Relaxed structures: Sb2Te3

In Sb2Te3, every Sb atom was replaced by Sc, As or Bi. Each began in the structure of Sb2Te3, and the atoms and the lattice relaxed within its symmetry.

Sc2Te3 (R-3c), relaxed in r2SCAN (VASP):
{"group": "R-3c", "cell": {"a": 7.278, "c": 20.02}, "sites": [["Sc", "12c", 0, 0, 0.1601], ["Te", "18e", 0, 0.3201, 0.75]]}

Sc2Te3 (R-3c), relaxed in B1WC (VASP):
{"group": "R-3c", "cell": {"a": 7.165, "c": 19.751}, "sites": [["Sc", "12c", 0, 0, 0.161], ["Te", "18e", 0, 0.3225, 0.25]]}
